Y3TiCd5Si6 (P31m)

Y3TiCd5Si6 was derived from YAl2Si2 (P-3m1) by replacing Al by Ti, then replacing 83.3% of the Ti by Cd in an ordered pattern.

Structure relaxed by PBEsol in a DFT program. Also run on that structure: r2SCAN. Relaxed separately: the machine-learned potential PET-OMat-S.

Computing times, on virtual CPUs of a shared Intel Xeon (Granite Rapids) server
Method | k-points | One run
PBEsol | 6×6×5 | 2.1 min on 2 CPUs
r2SCAN | 6×6×5 | 2.9 min on 1 CPU
PET-OMat-S | n/a | under 1 s on 1 CPU
One run is the wall time to compute the 15-atom cell from scratch, at fixed geometry with those k-points, plus any analysis of its bands, orbitals and charges, which differs between methods.

The density of states is a broadened average over interpolated bands, and can be 20% or more from the value at the Fermi level itself.

Trigonal, P31m (No. 157), with a = 7.396 Å, c = 6.795 Å
Cd 2b (1/3, 2/3, 0.354), 3c (0, 0.6659, 0.640)
Ti 1a (0, 0, 0.378)
Si 2b (1/3, 2/3, 0.768), 1a (0, 0, 0.756), 3c (0, 0.6860, 0.239)
Y 3c (0, 0.3409, 0.995)

Property | PBEsol | PET-OMat-S | r2SCAN
Formation energy (eV/atom) | −0.278 | −0.257 | n/a
Volume per atom (Å³) | 21.46 | 22.34 | n/a
Bulk modulus (GPa) | n/a | 69 | n/a
Density of states within 0.4 eV of E_F (states/eV per atom) | 0.34 | n/a | 0.29

It has no band gap in PBEsol, and the states at the Fermi level are mainly Si p and Ti d.

At 0 K, PET-OMat-S finds no imaginary vibration in a supercell of 30 atoms. Its PBEsol energy of mixing from YTi2Si2 and YCd2Si2 in the P-3m1 structure is −22 meV/atom.